Relaxed structures: InAl2AsSb2

Films of InAl2AsSb2 with (010) faces were cut to different thicknesses. Each has the bulk's composition, and bare surfaces. Indices refer to the conventional cell of the ordered crystal (Imm2). The in-plane lattice was held at the bulk's, and all atoms relaxed.

InAl2AsSb2 (Imm2), relaxed in HSE06 (our DFT code):
{"group": "Imm2", "cell": {"a": 4.351, "b": 12.959, "c": 6.139}, "sites": [["Al", "4d", 0, 0.3408, 0.9899], ["As", "2b", 0, 0.5, 0.771], ["In", "2a", 0, 0, 0.0209], ["Sb", "4d", 0, 0.1723, 0.7392]]}

InAl2AsSb2 (Imm2), relaxed in WC (SIESTA):
{"group": "Imm2", "cell": {"a": 4.366, "b": 13.005, "c": 6.151}, "sites": [["Al", "4d", 0, 0.3408, 0.0097], ["As", "2b", 0, 0.5, 0.2297], ["In", "2a", 0, 0, 0.98], ["Sb", "4d", 0, 0.1723, 0.2605]]}

The (010) surface of InAl2AsSb2 (Imm2), 6.5 Å film, relaxed in HSE06 (our DFT code):
6
Lattice="6.1402 0 0 0 4.3518 0 0 0 17.4538" pbc="T T F"
Sb 4.677 2.176 6.232
Al 5.949 0 7.057
As 1.616 0 8.727
In 3.229 2.176 8.727
Al 5.949 0 10.396
Sb 4.677 2.176 11.221

The (010) surface of InAl2AsSb2 (Imm2), 6.5 Å film, relaxed in PBEsol (GPAW):
6
Lattice="6.1099 0 0 0 4.3377 0 0 0 17.4538" pbc="T T F"
Sb 4.638 2.169 6.229
Al 5.91 0 7.075
As 1.631 0 8.727
In 3.239 2.169 8.727
Al 5.91 0 10.379
Sb 4.638 2.169 11.225

The (010) surface of InAl2AsSb2 (Imm2), 6.5 Å film, relaxed in r2SCAN (our DFT code):
6
Lattice="6.1433 0 0 0 4.3554 0 0 0 17.4538" pbc="T T F"
Sb 4.68 2.178 6.227
Al 5.954 0 7.052
As 1.61 0 8.727
In 3.231 2.178 8.727
Al 5.954 0 10.402
Sb 4.68 2.178 11.226

The (010) surface of InAl2AsSb2 (Imm2), 6.5 Å film, relaxed in WC (SIESTA):
6
Lattice="6.1506 0 0 0 4.3658 0 0 0 17.4538" pbc="T T F"
Sb 4.667 2.183 6.205
Al 5.953 0 7.06
As 1.638 0 8.727
In 3.263 2.183 8.727
Al 5.953 0 10.394
Sb 4.667 2.183 11.249

The (010) surface of InAl2AsSb2 (Imm2), 12.9 Å film, relaxed in HSE06 (our DFT code):
12
Lattice="6.1402 0 0 0 4.3518 0 0 0 23.9184" pbc="T T F"
Sb 4.627 2.176 6.218
Al 5.823 0 7.145
In 3.066 2.176 8.6
As 1.518 0 8.745
Al 0.168 0 10.824
Sb 4.753 2.176 10.901
Sb 1.683 0 13.018
Al 3.238 2.176 13.094
As 4.588 2.176 15.174
In 6.136 0 15.318
Al 2.753 2.176 16.773
Sb 1.557 0 17.701

The (010) surface of InAl2AsSb2 (Imm2), 12.9 Å film, relaxed in PBEsol (GPAW):
12
Lattice="6.1099 0 0 0 4.3377 0 0 0 23.9184" pbc="T T F"
Sb 4.586 2.169 6.221
Al 5.773 0 7.173
In 3.063 2.169 8.609
As 1.527 0 8.747
Al 0.176 0 10.824
Sb 4.733 2.169 10.897
Sb 1.678 0 13.021
Al 3.231 2.169 13.095
As 4.582 2.169 15.171
In 0.008 0 15.31
Al 2.718 2.169 16.745
Sb 1.531 0 17.697

The (010) surface of InAl2AsSb2 (Imm2), 12.9 Å film, relaxed in r2SCAN (our DFT code):
12
Lattice="6.1433 0 0 0 4.3554 0 0 0 23.9184" pbc="T T F"
Sb 4.628 2.178 6.212
Al 5.827 0 7.134
In 3.068 2.178 8.601
As 1.514 0 8.735
Al 0.171 0 10.817
Sb 4.758 2.178 10.905
Sb 1.686 0 13.013
Al 3.242 2.178 13.102
As 4.586 2.178 15.183
In 6.14 0 15.317
Al 2.756 2.178 16.785
Sb 1.556 0 17.706

The (010) surface of InAl2AsSb2 (Imm2), 12.9 Å film, relaxed in WC (SIESTA):
12
Lattice="6.1506 0 0 0 4.3658 0 0 0 23.9184" pbc="T T F"
Sb 4.613 2.183 6.177
Al 5.814 0 7.14
In 3.085 2.183 8.587
As 1.531 0 8.733
Al 0.177 0 10.822
Sb 4.768 2.183 10.891
Sb 1.693 0 13.027
Al 3.253 2.183 13.097
As 4.606 2.183 15.186
In 0.01 0 15.331
Al 2.739 2.183 16.778
Sb 1.538 0 17.741

The (010) surface of InAl2AsSb2 (Imm2), 19.4 Å film, relaxed in HSE06 (our DFT code):
18
Lattice="6.1402 0 0 0 4.3518 0 0 0 30.383" pbc="T T F"
Sb 4.59 2.176 6.216
Al 5.792 0 7.132
In 3.039 2.176 8.607
As 1.489 0 8.727
Al 0.132 0 10.798
Sb 4.72 2.176 10.914
Sb 1.668 0 12.972
Al 3.201 2.176 13.116
In 6.069 0 15.191
As 4.535 2.176 15.191
Al 3.201 2.176 17.267
Sb 1.668 0 17.411
Sb 4.72 2.176 19.469
Al 0.132 0 19.585
As 1.489 0 21.656
In 3.039 2.176 21.776
Al 5.792 0 23.251
Sb 4.59 2.176 24.167

The (010) surface of InAl2AsSb2 (Imm2), 19.4 Å film, relaxed in PBEsol (GPAW):
18
Lattice="6.1099 0 0 0 4.3377 0 0 0 30.383" pbc="T T F"
Sb 4.545 2.169 6.227
Al 5.741 0 7.165
In 3.035 2.169 8.623
As 1.496 0 8.734
Al 0.137 0 10.801
Sb 4.698 2.169 10.919
Sb 1.659 0 12.98
Al 3.189 2.169 13.12
In 6.045 0 15.191
As 4.525 2.169 15.191
Al 3.189 2.169 17.263
Sb 1.659 0 17.403
Sb 4.698 2.169 19.464
Al 0.137 0 19.582
As 1.496 0 21.649
In 3.035 2.169 21.76
Al 5.741 0 23.218
Sb 4.545 2.169 24.156

The (010) surface of InAl2AsSb2 (Imm2), 19.4 Å film, relaxed in r2SCAN (our DFT code):
18
Lattice="6.1433 0 0 0 4.3554 0 0 0 30.383" pbc="T T F"
Sb 4.591 2.178 6.207
Al 5.796 0 7.118
In 3.041 2.178 8.603
As 1.485 0 8.715
Al 0.134 0 10.789
Sb 4.724 2.178 10.914
Sb 1.67 0 12.968
Al 3.204 2.178 13.118
In 6.072 0 15.191
As 4.535 2.178 15.191
Al 3.204 2.178 17.265
Sb 1.67 0 17.415
Sb 4.724 2.178 19.469
Al 0.134 0 19.594
As 1.485 0 21.668
In 3.041 2.178 21.78
Al 5.796 0 23.265
Sb 4.591 2.178 24.176

The (010) surface of InAl2AsSb2 (Imm2), 19.4 Å film, relaxed in WC (SIESTA):
18
Lattice="6.1506 0 0 0 4.3658 0 0 0 30.383" pbc="T T F"
Sb 4.571 2.183 6.165
Al 5.781 0 7.113
In 3.057 2.183 8.585
As 1.5 0 8.7
Al 0.138 0 10.779
Sb 4.733 2.183 10.896
Sb 1.675 0 12.965
Al 3.211 2.183 13.107
In 6.088 0 15.191
As 4.551 2.183 15.191
Al 3.211 2.183 17.276
Sb 1.675 0 17.418
Sb 4.733 2.183 19.487
Al 0.138 0 19.604
As 1.5 0 21.683
In 3.057 2.183 21.798
Al 5.781 0 23.27
Sb 4.571 2.183 24.218
